Li2CaY3S6 (C2/m)

This crystal was derived from CaYS2 (R-3m) by replacing 66.7% of the Ca by Li in an ordered pattern.

r2SCAN: meta-GGA DFT, gave the structure
PBEsol: plane-wave DFT, relaxed for itself
PET-OMat-S: machine-learned potential, relaxed for itself

Computing times, on virtual CPUs of a shared AMD EPYC server
Method | k-points | One run
r2SCAN | 6×6×5 | 87 s on 1 CPU
PBEsol | 6×6×5 | 44 s on 1 CPU
HSE06 | 6×6×5 | 2 min on 6 CPUs
PET-OMat-S | n/a | under 1 s on 1 CPU
One run is the wall time to compute the 12-atom cell from scratch, at fixed geometry with those k-points, plus any analysis of its bands, orbitals and charges, which differs between methods.

The formation energy's elemental references include the S8 molecule. The density of states is a broadened average over interpolated bands, and can be 20% or more from the value at the Fermi level itself.

Property | r2SCAN | PBEsol | PET-OMat-S
Formation energy (eV/atom) | −2.231 | −2.012 | −1.955
Volume per atom (Å³) | 21.03 | 20.24 | 21.03
Bulk modulus (GPa) | 60 | 62 | 57
Density of states within 0.4 eV of E_F (states/eV per atom) | 0.23 | 0.22 | n/a
Shear modulus (GPa) | 40 | 40 | 37
Debye temperature from elasticity (K) | 412 | 410 | 394

It has no band gap in r2SCAN, and the states at the Fermi level are mainly Y d. It has none in HSE06 either.

At 0 K, PBEsol finds no imaginary vibration at the zone centre. Its r2SCAN energy of mixing from CaYS2 and LiYS2 in the R-3m structure is −4 meV/atom.

data_Li2CaY3S6
_symmetry_space_group_name_H-M 'C2/m'
_symmetry_Int_Tables_number 12
_cell_length_a 6.752
_cell_length_b 11.697
_cell_length_c 6.774
_cell_angle_alpha 90
_cell_angle_beta 109.38
_cell_angle_gamma 90
loop_
_atom_site_label
_atom_site_fract_x
_atom_site_fract_y
_atom_site_fract_z
S1 0.2526 0.1685 0.252
S2 0.7473 0 0.2526
Li1 0 0.3332 0
Ca1 0 0 0
Y1 0 0.167 0.5
Y2 0 0.5 0.5